Tetragonal Zr2NiGa from first principles

Zr2NiGa was built from Sc2NiGa (P4/mmm) by replacing Sc by Zr.

How was it computed?
r2SCAN: meta-GGA DFT (VASP), gave the structure
PBEsol: plane-wave DFT (VASP), relaxed for itself
RPA@r2SCAN: random-phase approximation (VASP), at the r2SCAN geometry

Computing times, on virtual CPUs of a shared AMD EPYC server
Method | k-points | One run
r2SCAN (VASP) | 12×12×6 | not given
r2SCAN (GPAW) | 12×12×6 | 6.3 min on 8 CPUs
PBEsol (VASP) | 12×12×6 | not given
RPA@r2SCAN (VASP) | n/a | not given
PBEsol+DMFT (w2dynamics) | 16×16×6 | not given
One run is the wall time to compute the 4-atom cell from scratch, at fixed geometry with those k-points, plus any analysis of its bands, orbitals and charges, which differs between methods. The RPA's time for a cell covers about twenty starts of its program, on the primitive cell and several k-meshes, which count as one run. DMFT's k-points and times are for primitive cells, which can have fewer atoms, and one run covers its bands and all the iterations of its loop.

A machine-learned potential finds that this structure, once disturbed, distorts and gains at least 16 meV per atom. The properties listed below are for a state with no moment on Ni. The RPA's numerical error is about 5 meV per atom in a crystal with a clear gap and 15 in one without, or at times three times that, so it doesn't resolve smaller differences. Its formation energies count from magnetic elements whose own energies can be 0.1 to 0.2 eV per atom off. The Fermi velocity is from interpolated bands, which at times puts it 10 to 20% too low. The density of states is a broadened average over interpolated bands, and can be 20% or more from the value at the Fermi level itself.

Where are the atoms?
The crystal is tetragonal (P4/mmm). Its primitive cell in extended XYZ format, in Å:
4
Lattice="3.053 0 0 0 3.053 0 0 0 7.4525" pbc="T T T"
Zr 0 0 1.732
Zr 0 0 5.72
Ni 1.527 1.527 0
Ga 1.527 1.527 3.726

What does the calculation predict?
Property | r2SCAN | PBEsol | RPA@r2SCAN
Formation energy (eV/atom) | −0.435 | −0.461 | −0.442
Volume per atom (Å³) | 17.37 | 16.93 | n/a
Density of states at E_F (states/eV per atom) | 0.87 | 0.87 | n/a
Mean Fermi velocity (10⁵ m/s) | 3.0 | 3.0 | n/a

It has no band gap in r2SCAN, and the states at the Fermi level are mainly Zr d and Ni d. Dynamical mean-field theory (PBEsol+DMFT in w2dynamics; U = 8.5 eV and J = 0.93 eV on Ni d) describes the paramagnet at 600 K. Such results depend on U and J. The paramagnet is a Fermi liquid. It has a mass enhancement of 1.1 and no large unscreened d moment.

What is known of its stability?
At 0 K, the machine-learned potential MACE-MPA-0 finds it unstable, with imaginary vibration in a supercell of 64 atoms (down to 42i cm⁻¹).